Relaxed structures: PtS

A uniaxial stress strained PtS along [001]. Positive strain is tensile. The atoms and the rest of the lattice relaxed, so that the only stress is the imposed one.

PtS (P42/mmc), relaxed in optB88-vdW (VASP):
{"group": "P4_2/mmc", "cell": {"a": 3.516, "c": 6.176}, "sites": [["Pt", "2c", 0, 0.5, 0], ["S", "2e", 0, 0, 0.25]]}

PtS (P42/mmc), -0.5% uniaxial strain along [001], relaxed in PBEsol (Quantum ESPRESSO):
{"group": "P4_2/mmc", "cell": {"a": 3.479, "c": 6.036}, "sites": [["Pt", "2c", 0, 0.5, 0], ["S", "2e", 0, 0, 0.25]]}

PtS (P42/mmc), -0.5% uniaxial strain along [001], relaxed in optB88-vdW (VASP):
{"group": "P4_2/mmc", "cell": {"a": 3.524, "c": 6.145}, "sites": [["Pt", "2c", 0, 0.5, 0], ["S", "2e", 0, 0, 0.25]]}

PtS (P42/mmc), -0.5% uniaxial strain along [001], relaxed in PBE (SIESTA):
{"group": "P4_2/mmc", "cell": {"a": 3.532, "c": 6.114}, "sites": [["Pt", "2c", 0, 0.5, 0], ["S", "2e", 0, 0, 0.25]]}

PtS (P42/mmc), +0.5% uniaxial strain along [001], relaxed in PBEsol (Quantum ESPRESSO):
{"group": "P4_2/mmc", "cell": {"a": 3.462, "c": 6.097}, "sites": [["Pt", "2c", 0, 0.5, 0], ["S", "2e", 0, 0, 0.25]]}

PtS (P42/mmc), +0.5% uniaxial strain along [001], relaxed in optB88-vdW (VASP):
{"group": "P4_2/mmc", "cell": {"a": 3.508, "c": 6.207}, "sites": [["Pt", "2c", 0, 0.5, 0], ["S", "2e", 0, 0, 0.25]]}

PtS (P42/mmc), +0.5% uniaxial strain along [001], relaxed in PBE (SIESTA):
{"group": "P4_2/mmc", "cell": {"a": 3.515, "c": 6.176}, "sites": [["Pt", "2c", 0, 0.5, 0], ["S", "2e", 0, 0, 0.25]]}

PtS (P42/mmc), +1% uniaxial strain along [001], relaxed in PBEsol (Quantum ESPRESSO):
{"group": "P4_2/mmc", "cell": {"a": 3.453, "c": 6.127}, "sites": [["Pt", "2c", 0, 0.5, 0], ["S", "2e", 0, 0, 0.25]]}

PtS (P42/mmc), +1% uniaxial strain along [001], relaxed in optB88-vdW (VASP):
{"group": "P4_2/mmc", "cell": {"a": 3.499, "c": 6.238}, "sites": [["Pt", "2c", 0, 0.5, 0], ["S", "2e", 0, 0, 0.25]]}

PtS (P42/mmc), +1% uniaxial strain along [001], relaxed in PBE (SIESTA):
{"group": "P4_2/mmc", "cell": {"a": 3.506, "c": 6.207}, "sites": [["Pt", "2c", 0, 0.5, 0], ["S", "2e", 0, 0, 0.25]]}

PtS (P42/mmc), +1% uniaxial strain along [001], other dimensions held, relaxed in PBEsol (Quantum ESPRESSO):
{"group": "P4_2/mmc", "cell": {"a": 3.47, "c": 6.127}, "sites": [["Pt", "2c", 0, 0.5, 0], ["S", "2e", 0, 0, 0.25]]}

PtS (P42/mmc), +1% uniaxial strain along [001], other dimensions held, relaxed in optB88-vdW (VASP):
{"group": "P4_2/mmc", "cell": {"a": 3.516, "c": 6.238}, "sites": [["Pt", "2c", 0, 0.5, 0], ["S", "2e", 0, 0, 0.25]]}

PtS (P42/mmc), +1% uniaxial strain along [001], other dimensions held, relaxed in PBE (SIESTA):
{"group": "P4_2/mmc", "cell": {"a": 3.523, "c": 6.207}, "sites": [["Pt", "2c", 0, 0.5, 0], ["S", "2e", 0, 0, 0.25]]}
